Relaxed structures: CuNi3Sn2Sb

Films of CuNi3Sn2Sb with (010) faces were cut to different thicknesses. Each has the bulk's composition, and bare surfaces. Indices refer to the conventional cell of the ordered crystal (Cm). The in-plane lattice was held at the bulk's, and all atoms relaxed.

The (010) surface of CuNi3Sn2Sb (Cm), 4.0 Å film, relaxed in PBEsol:
14
Lattice="11.3526 -0.0002 0 -0.6542 5.0725 0 0 0 14.9884" pbc="T T F"
Sn 1.014 4.042 5.716
Sb 10.211 1.904 6.452
Sn 6.813 4.148 6.715
Cu 3.535 0.689 6.781
Ni 7.552 1.683 6.766
Ni 3.074 3.045 6.814
Ni 10.595 4.779 7.399
Ni 5.246 2.243 7.59
Ni 9.077 0.508 8.174
Cu 8.884 3.226 8.207
Ni 1.549 4.219 8.223
Sn 1.464 1.612 8.273
Sb 4.208 4.44 8.536
Sn 7.017 1.506 9.273

The (010) surface of CuNi3Sn2Sb (Cm), 6.0 Å film, relaxed in PBEsol:
21
Lattice="11.3526 -0.0002 0 -0.6542 5.0725 0 0 0 16.9769" pbc="T T F"
Sn 0.45 4.093 6.353
Ni 7.784 1.71 6.521
Sn 7.258 4.173 6.515
Sb 10.268 1.504 6.606
Ni 5.289 2.555 6.618
Ni 2.886 3.11 6.645
Cu 3.654 0.746 6.881
Ni 8.848 0.456 8.488
Sn 6.34 1.318 8.488
Sn 1.715 1.778 8.488
Cu 8.959 3.106 8.488
Sb 4.308 3.896 8.488
Ni 1.738 4.404 8.488
Ni 10.596 5.057 8.488
Cu 3.654 0.746 10.096
Ni 2.886 3.11 10.332
Sb 10.268 1.504 10.371
Ni 5.289 2.555 10.359
Ni 7.784 1.71 10.456
Sn 7.258 4.173 10.462
Sn 0.45 4.093 10.624

The (010) surface of CuNi3Sn2Sb (Cm), 6.0 Å film, relaxed in r2SCAN:
21
Lattice="11.4519 0.0253 0 -0.6486 5.0861 0 0 0 16.9769" pbc="T T F"
Sn 0.448 4.059 6.373
Ni 7.859 1.734 6.514
Sn 7.336 4.2 6.502
Sb 10.345 1.505 6.567
Ni 5.342 2.583 6.641
Ni 2.922 3.143 6.646
Cu 3.673 0.767 6.853
Ni 11.361 0.051 8.488
Ni 8.94 0.466 8.488
Sn 6.428 1.326 8.488
Sn 1.757 1.798 8.488
Cu 9.049 3.132 8.488
Sb 4.342 3.938 8.488
Ni 1.759 4.444 8.488
Cu 3.673 0.767 10.124
Ni 5.342 2.583 10.336
Ni 2.922 3.143 10.33
Sb 10.345 1.505 10.409
Ni 7.859 1.734 10.463
Sn 7.336 4.2 10.475
Sn 0.448 4.059 10.604

The (010) surface of CuNi3Sn2Sb (Cm), 8.0 Å film, relaxed in PBEsol:
28
Lattice="11.3526 -0.0002 0 -0.6542 5.0725 0 0 0 18.9653" pbc="T T F"
Sn 0.563 4.074 6.253
Sn 7.207 4.245 6.548
Sb 10.209 1.613 6.624
Ni 7.709 1.752 6.605
Ni 2.965 3.095 6.609
Ni 5.315 2.551 6.684
Cu 3.719 0.672 6.785
Ni 11.266 0.01 8.287
Sn 1.864 1.695 8.431
Ni 1.804 4.34 8.449
Ni 8.815 0.531 8.538
Cu 8.883 3.165 8.487
Sn 6.265 1.349 8.626
Sb 4.307 3.879 8.572
Sn 0.262 3.885 10.339
Sb 10.31 1.342 10.394
Ni 2.812 3.067 10.427
Cu 3.534 0.629 10.478
Ni 7.807 1.804 10.517
Sn 7.213 4.231 10.535
Ni 5.263 2.546 10.679
Cu 9.068 3.208 12.18
Ni 11.319 0.015 12.282
Sb 4.206 4.15 12.341
Ni 8.968 0.558 12.356
Sn 1.857 1.708 12.418
Ni 1.706 4.289 12.361
Sn 6.567 1.537 12.712

The (010) surface of CuNi3Sn2Sb (Cm), 8.0 Å film, relaxed in r2SCAN:
28
Lattice="11.4519 0.0253 0 -0.6486 5.0861 0 0 0 18.9653" pbc="T T F"
Sn 0.501 3.954 6.352
Sb 10.28 1.49 6.489
Sn 7.275 4.296 6.487
Ni 7.779 1.794 6.563
Ni 2.985 3.129 6.624
Ni 5.354 2.63 6.691
Cu 3.773 0.712 6.799
Ni 11.388 0.084 8.328
Cu 8.97 3.194 8.388
Ni 8.916 0.556 8.505
Sn 1.937 1.709 8.469
Ni 1.825 4.369 8.466
Sn 6.353 1.385 8.588
Sb 4.336 3.947 8.579
Sb 10.386 1.416 10.387
Sn 0.303 3.915 10.378
Ni 7.875 1.839 10.5
Ni 2.866 3.086 10.46
Sn 7.339 4.265 10.497
Cu 3.568 0.638 10.577
Ni 5.338 2.614 10.637
Cu 9.175 3.268 12.166
Ni 11.404 0.1 12.274
Ni 9.036 0.599 12.342
Ni 1.729 4.324 12.403
Sn 1.873 1.741 12.478
Sb 4.23 4.02 12.476
Sn 6.552 1.424 12.613

The (010) surface of CuNi3Sn2Sb (Cm), 9.9 Å film, relaxed in PBEsol:
35
Lattice="11.3526 -0.0002 0 -0.6542 5.0725 0 0 0 20.9538" pbc="T T F"
Sn 0.577 4.138 6.305
Ni 7.794 1.77 6.546
Sn 7.251 4.244 6.48
Sb 10.287 1.603 6.624
Ni 5.308 2.587 6.633
Ni 2.939 3.103 6.665
Cu 3.69 0.703 6.859
Ni 11.259 0.012 8.371
Cu 8.923 3.156 8.443
Ni 8.842 0.522 8.495
Sn 6.32 1.335 8.502
Sn 1.815 1.722 8.476
Sb 4.289 3.907 8.549
Ni 1.757 4.343 8.562
Cu 3.459 0.631 10.477
Sb 10.279 1.327 10.477
Ni 7.796 1.74 10.477
Ni 5.264 2.554 10.477
Ni 2.812 3.068 10.477
Sn 0.185 3.915 10.477
Sn 7.331 4.166 10.477
Sb 4.289 3.907 12.405
Ni 1.757 4.343 12.392
Ni 8.842 0.522 12.459
Sn 6.32 1.335 12.452
Sn 1.815 1.722 12.478
Cu 8.923 3.156 12.511
Ni 11.259 0.012 12.583
Cu 3.69 0.703 14.094
Sb 10.287 1.603 14.33
Ni 5.308 2.587 14.321
Ni 2.939 3.103 14.289
Ni 7.794 1.77 14.408
Sn 7.251 4.244 14.473
Sn 0.577 4.138 14.649

The (010) surface of CuNi3Sn2Sb (Cm), 9.9 Å film, relaxed in r2SCAN:
35
Lattice="11.4519 0.0253 0 -0.6486 5.0861 0 0 0 20.9538" pbc="T T F"
Sn 0.544 4.066 6.325
Sn 7.317 4.274 6.441
Ni 7.856 1.789 6.521
Sb 10.352 1.56 6.55
Ni 5.356 2.619 6.65
Ni 2.975 3.143 6.649
Cu 3.717 0.728 6.827
Ni 11.372 0.076 8.377
Cu 9.01 3.188 8.379
Ni 8.935 0.537 8.483
Sn 6.404 1.346 8.495
Sn 1.86 1.744 8.454
Sb 4.324 3.948 8.545
Ni 1.778 4.373 8.541
Cu 3.444 0.646 10.477
Sb 10.365 1.382 10.477
Ni 7.874 1.757 10.477
Ni 5.341 2.595 10.477
Ni 2.858 3.092 10.477
Sn 0.221 3.942 10.477
Sn 7.456 4.189 10.477
Sb 4.324 3.948 12.409
Ni 1.778 4.373 12.412
Ni 8.935 0.537 12.471
Sn 6.404 1.346 12.459
Sn 1.86 1.744 12.5
Ni 11.372 0.076 12.577
Cu 9.01 3.188 12.575
Cu 3.717 0.728 14.126
Ni 5.356 2.619 14.304
Ni 2.975 3.143 14.305
Sb 10.352 1.56 14.403
Ni 7.856 1.789 14.433
Sn 7.317 4.274 14.513
Sn 0.544 4.066 14.629
